Relaxed structures: SnGe4Se2Te3

In SnGe4Se2Te3, one Se atom in 8 (site 1 of 2) was replaced by Sb or Bi. All runs used one cell of 40 atoms, in which the atoms and the lattice relaxed.

SnGe4Se2Te3 (R3m), relaxed in r2SCAN:
{"group": "R3m", "cell": {"a": 4.138, "c": 54.979}, "sites": [["Ge", "3a", 0, 0, 0.0082], ["Ge", "3a", 0, 0, 0.1965], ["Ge", "3a", 0, 0, 0.4085], ["Ge", "3a", 0, 0, 0.8024], ["Se", "3a", 0, 0, 0.0974], ["Se", "3a", 0, 0, 0.4915], ["Sn", "3a", 0, 0, 0.603], ["Te", "3a", 0, 0, 0.3011], ["Te", "3a", 0, 0, 0.7015], ["Te", "3a", 0, 0, 0.8899]]}

Sb substituting for Se (site 1 of 2) in SnGe4Se2Te3 (R3m), 1 in 8, relaxed in r2SCAN:
{"group": "R3m", "cell": {"a": 8.246, "c": 55.21}, "sites": [["Ge", "3a", 0, 0, 0.0907], ["Ge", "3a", 0, 0, 0.3033], ["Ge", "3a", 0, 0, 0.4915], ["Ge", "3a", 0, 0, 0.6975], ["Ge", "9b", 0.0005, 0.5003, 0.4924], ["Ge", "9b", 0.1683, 0.3366, 0.6373], ["Ge", "9b", 0.169, 0.3381, 0.4245], ["Ge", "9b", 0.1704, 0.3408, 0.0302], ["Sb", "3a", 0, 0, 0.3998], ["Se", "3a", 0, 0, 0.0069], ["Se", "9b", 0.0018, 0.5009, 0.4021], ["Se", "9b", 0.1672, 0.3344, 0.3409], ["Sn", "3a", 0, 0, 0.8975], ["Sn", "9b", 0.167, 0.3341, 0.2314], ["Te", "3a", 0, 0, 0.2004], ["Te", "3a", 0, 0, 0.6106], ["Te", "3a", 0, 0, 0.7996], ["Te", "9b", 0.0002, 0.5001, 0.61], ["Te", "9b", 0.0004, 0.5002, 0.1999], ["Te", "9b", 0.0009, 0.5004, 0.7987]]}

Sb substituting for Se (site 1 of 2) in SnGe4Se2Te3 (R3m), 1 in 8, relaxed in PBEsol:
{"group": "R3m", "cell": {"a": 8.196, "c": 52.272}, "sites": [["Ge", "3a", 0, 0, 0.0071], ["Ge", "3a", 0, 0, 0.1949], ["Ge", "3a", 0, 0, 0.4082], ["Ge", "3a", 0, 0, 0.8013], ["Ge", "9b", 0.0003, 0.5002, 0.0063], ["Ge", "9b", 0.0031, 0.5015, 0.1944], ["Ge", "9b", 0.0049, 0.5024, 0.8019], ["Ge", "9b", 0.0064, 0.5032, 0.4077], ["Sb", "3a", 0, 0, 0.1006], ["Se", "3a", 0, 0, 0.4946], ["Se", "9b", 0.0024, 0.5012, 0.4936], ["Se", "9b", 0.1671, 0.3341, 0.433], ["Sn", "3a", 0, 0, 0.601], ["Sn", "9b", 0.0008, 0.5004, 0.6005], ["Te", "3a", 0, 0, 0.3015], ["Te", "3a", 0, 0, 0.7014], ["Te", "3a", 0, 0, 0.8907], ["Te", "9b", 0.0003, 0.5001, 0.891], ["Te", "9b", 0.1668, 0.3336, 0.6352], ["Te", "9b", 0.1672, 0.3345, 0.036]]}

Sb substituting for Se (site 1 of 2) in SnGe4Se2Te3 (R3m), 1 in 8, relaxed in HSE06:
{"group": "R3m", "cell": {"a": 8.222, "c": 54.718}, "sites": [["Ge", "3a", 0, 0, 0.3024], ["Ge", "3a", 0, 0, 0.5083], ["Ge", "3a", 0, 0, 0.6963], ["Ge", "3a", 0, 0, 0.9093], ["Ge", "9b", 0.0031, 0.5016, 0.6956], ["Ge", "9b", 0.0047, 0.5023, 0.9087], ["Ge", "9b", 0.0064, 0.5032, 0.303], ["Ge", "9b", 0.1667, 0.3335, 0.8406], ["Sb", "3a", 0, 0, 0.6004], ["Se", "3a", 0, 0, 0.9938], ["Se", "9b", 0.001, 0.5005, 0.9928], ["Se", "9b", 0.1672, 0.3344, 0.9318], ["Sn", "3a", 0, 0, 0.1021], ["Sn", "9b", 0.001, 0.5005, 0.1014], ["Te", "3a", 0, 0, 0.2004], ["Te", "3a", 0, 0, 0.3897], ["Te", "3a", 0, 0, 0.7996], ["Te", "9b", 0.1668, 0.3336, 0.7234], ["Te", "9b", 0.167, 0.334, 0.1335], ["Te", "9b", 0.167, 0.3341, 0.5349]]}

Bi substituting for Se (site 1 of 2) in SnGe4Se2Te3 (R3m), 1 in 8, relaxed in r2SCAN:
{"group": "R3m", "cell": {"a": 8.262, "c": 55.385}, "sites": [["Bi", "3a", 0, 0, 0.4], ["Ge", "3a", 0, 0, 0.0912], ["Ge", "3a", 0, 0, 0.3029], ["Ge", "3a", 0, 0, 0.4917], ["Ge", "3a", 0, 0, 0.6972], ["Ge", "9b", 0.0001, 0.5001, 0.4927], ["Ge", "9b", 0.1679, 0.3357, 0.6369], ["Ge", "9b", 0.1693, 0.3385, 0.0294], ["Ge", "9b", 0.1726, 0.3452, 0.4252], ["Se", "3a", 0, 0, 0.0064], ["Se", "9b", 0.004, 0.502, 0.4027], ["Se", "9b", 0.1675, 0.3351, 0.3406], ["Sn", "3a", 0, 0, 0.8975], ["Sn", "9b", 0.1667, 0.3335, 0.2312], ["Te", "3a", 0, 0, 0.2001], ["Te", "3a", 0, 0, 0.6102], ["Te", "3a", 0, 0, 0.7999], ["Te", "9b", 0.0001, 0.5, 0.6098], ["Te", "9b", 0.0002, 0.5001, 0.1999], ["Te", "9b", 0.0016, 0.5008, 0.7992]]}

Bi substituting for Se (site 1 of 2) in SnGe4Se2Te3 (R3m), 1 in 8, relaxed in PBEsol:
{"group": "R3m", "cell": {"a": 8.214, "c": 52.362}, "sites": [["Bi", "3a", 0, 0, 0.8996], ["Ge", "3a", 0, 0, 0.1986], ["Ge", "3a", 0, 0, 0.592], ["Ge", "3a", 0, 0, 0.8049], ["Ge", "3a", 0, 0, 0.993], ["Ge", "9b", 0.1674, 0.3348, 0.5307], ["Ge", "9b", 0.1675, 0.335, 0.1386], ["Ge", "9b", 0.1677, 0.3353, 0.3273], ["Ge", "9b", 0.1736, 0.3473, 0.926], ["Se", "3a", 0, 0, 0.505], ["Se", "9b", 0.0018, 0.5009, 0.9006], ["Se", "9b", 0.1684, 0.3368, 0.8395], ["Sn", "3a", 0, 0, 0.399], ["Sn", "9b", 0.167, 0.3339, 0.7327], ["Te", "3a", 0, 0, 0.1091], ["Te", "3a", 0, 0, 0.299], ["Te", "3a", 0, 0, 0.6984], ["Te", "9b", 0.0016, 0.5008, 0.2976], ["Te", "9b", 0.1667, 0.3334, 0.0317], ["Te", "9b", 0.167, 0.3339, 0.4423]]}

Bi substituting for Se (site 1 of 2) in SnGe4Se2Te3 (R3m), 1 in 8, relaxed in HSE06:
{"group": "R3m", "cell": {"a": 8.238, "c": 54.85}, "sites": [["Bi", "3a", 0, 0, 0.3998], ["Ge", "3a", 0, 0, 0.0911], ["Ge", "3a", 0, 0, 0.3035], ["Ge", "3a", 0, 0, 0.4919], ["Ge", "3a", 0, 0, 0.6974], ["Ge", "9b", 0.1669, 0.3338, 0.8263], ["Ge", "9b", 0.1678, 0.3355, 0.6373], ["Ge", "9b", 0.1687, 0.3373, 0.0296], ["Ge", "9b", 0.1723, 0.3447, 0.4252], ["Se", "3a", 0, 0, 0.0057], ["Se", "9b", 0.0029, 0.5015, 0.402], ["Se", "9b", 0.1675, 0.3351, 0.3402], ["Sn", "3a", 0, 0, 0.8978], ["Sn", "9b", 0.167, 0.3339, 0.2317], ["Te", "3a", 0, 0, 0.2002], ["Te", "3a", 0, 0, 0.61], ["Te", "3a", 0, 0, 0.7999], ["Te", "9b", 0.0005, 0.5002, 0.1999], ["Te", "9b", 0.0014, 0.5007, 0.7988], ["Te", "9b", 0.1667, 0.3334, 0.9431]]}
